Relaxed structures: Ta3S2

In Ta3S2, one Ta atom in 24 (site 4 of 4) was replaced by Ti, Nb or W. All runs used one cell of 40 atoms, in which the atoms and the lattice relaxed.

Ta3S2 (Aem2), relaxed in PBE:
{"group": "Aem2", "cell": {"a": 7.526, "b": 17.39, "c": 5.648}, "sites": [["S", "8d", 0.0843, 0.1168, 0.3704], ["S", "8d", 0.3283, 0.0406, 0.8695], ["Ta", "4c", 0.1562, 0.25, 0.4781], ["Ta", "4c", 0.4947, 0.25, 0.7446], ["Ta", "8d", 0.2189, 0.1668, 0.9997], ["Ta", "8d", 0.3952, 0.1079, 0.4942]]}

Ti substituting for Ta (site 4 of 4) in Ta3S2 (Aem2), 1 in 24, relaxed in PBE:
40
Lattice="0.0038 -8.6969 -2.8201 -7.5179 0.0042 -5.6432 7.5192 -0.0017 -5.6449" pbc="T T T"
S 1.292 -7.983 -12.007
Ta -0.792 -6.816 -11.313
Ta 2.123 -5.778 -11.287
Ta -0.032 -4.361 -9.909
S -1.253 -7.982 -9.201
S 6.228 -7.991 -9.2
S -4.393 -6.668 -9.188
S 3.108 -6.661 -9.183
S 3.129 -2.021 -9.2
S -1.287 -0.706 -9.2
Ta -4.922 -4.343 -8.588
Ta 2.596 -4.343 -8.596
Ti 0.808 -6.854 -8.484
Ta -2.106 -5.794 -8.469
Ta 5.396 -5.794 -8.469
Ta -2.11 -2.905 -8.474
Ta 0.792 -1.877 -8.496
Ta 0.049 -4.37 -7.096
S 1.286 -7.986 -6.396
S -3.12 -6.666 -6.37
S 4.391 -6.666 -6.368
S -3.122 -2.022 -6.383
S 4.393 -2.027 -6.379
S -6.232 -0.695 -6.377
S 1.303 -0.72 -6.381
Ta -2.595 -4.342 -5.771
Ta 4.928 -4.346 -5.769
Ta -0.786 -6.823 -5.672
Ta 2.116 -2.911 -5.651
Ta -0.785 -1.868 -5.681
Ta 6.728 -1.872 -5.675
Ta 2.113 -5.797 -5.637
Ta -5.401 -2.891 -5.649
Ta -0.041 -4.347 -4.269
S 3.126 -2.029 -3.559
S -1.291 -0.705 -3.563
Ta 0.791 -1.864 -2.853
Ta 0.789 -6.823 -2.841
Ta -2.119 -2.901 -2.826
Ta 0.039 -4.346 -1.446

Nb substituting for Ta (site 4 of 4) in Ta3S2 (Aem2), 1 in 24, relaxed in PBE:
40
Lattice="0.0001 -8.6961 -2.8235 -7.5281 0.0006 -5.6484 7.5281 0.0003 -5.6484" pbc="T T T"
S 1.291 -7.986 -12.028
Ta -0.793 -6.82 -11.331
Ta 2.118 -5.791 -11.303
Ta -0.039 -4.348 -9.915
S -1.3 -7.986 -9.213
S 6.235 -7.989 -9.209
S -4.399 -6.663 -9.205
S 3.136 -6.649 -9.209
S 3.13 -2.028 -9.206
S -1.292 -0.707 -9.21
Ta -4.94 -4.347 -8.595
Ta 2.589 -4.344 -8.594
Nb 0.796 -6.831 -8.505
Ta -2.117 -5.795 -8.476
Ta 5.414 -5.794 -8.475
Ta -2.116 -2.901 -8.475
Ta 0.79 -1.876 -8.503
Ta 0.037 -4.345 -7.09
S 1.292 -7.989 -6.369
S -3.129 -6.666 -6.383
S 4.398 -6.664 -6.385
S -3.13 -2.033 -6.381
S 4.398 -2.032 -6.381
S -6.236 -0.707 -6.381
S 1.295 -0.711 -6.383
Ta -2.587 -4.349 -5.773
Ta 4.94 -4.349 -5.772
Ta -0.789 -6.823 -5.68
Ta 2.116 -5.797 -5.65
Ta 2.115 -2.904 -5.652
Ta -0.79 -1.874 -5.682
Ta 6.738 -1.877 -5.68
Ta -5.413 -2.901 -5.65
Ta -0.039 -4.348 -4.266
S 3.129 -2.032 -3.558
S -1.292 -0.706 -3.564
Ta 0.79 -6.819 -2.855
Ta 0.79 -1.874 -2.854
Ta -2.116 -2.9 -2.827
Ta 0.039 -4.347 -1.442

W substituting for Ta (site 4 of 4) in Ta3S2 (Aem2), 1 in 24, relaxed in PBE:
40
Lattice="-0.0008 -8.678 -2.8218 -7.52 -0.0046 -5.6309 7.5212 -0.0028 -5.6325" pbc="T T T"
S 1.295 -7.99 -12.007
Ta -0.777 -6.829 -11.285
Ta 2.108 -5.808 -11.254
Ta -0.045 -4.335 -9.891
S -1.25 -7.96 -9.15
S 6.221 -7.982 -9.191
S -4.388 -6.666 -9.184
S 3.09 -6.664 -9.167
S 3.125 -2.031 -9.176
S -1.297 -0.703 -9.18
Ta 2.591 -4.351 -8.575
Ta -4.931 -4.349 -8.585
W 0.781 -6.778 -8.484
Ta 5.405 -5.795 -8.454
Ta 0.788 -1.861 -8.479
Ta -2.115 -5.795 -8.447
Ta -2.117 -2.897 -8.449
Ta -7.477 -4.349 -7.073
Ta 0.039 -4.328 -7.076
S 1.289 -7.96 -6.403
S -3.134 -6.666 -6.358
S 4.404 -6.668 -6.364
S -3.126 -2.021 -6.357
S 4.396 -2.026 -6.361
S -6.226 -0.709 -6.374
S 1.287 -0.685 -6.359
Ta -2.586 -4.347 -5.764
Ta 4.933 -4.346 -5.764
Ta -0.782 -6.827 -5.683
Ta -0.787 -1.87 -5.666
Ta 6.733 -1.872 -5.668
Ta 2.12 -5.798 -5.649
Ta -5.403 -2.904 -5.635
Ta 2.118 -2.889 -5.64
Ta -0.04 -4.343 -4.261
S -1.295 -0.701 -3.551
S 3.127 -2.024 -3.545
Ta 0.786 -6.815 -2.866
Ta 0.786 -1.871 -2.862
Ta -2.115 -2.897 -2.822
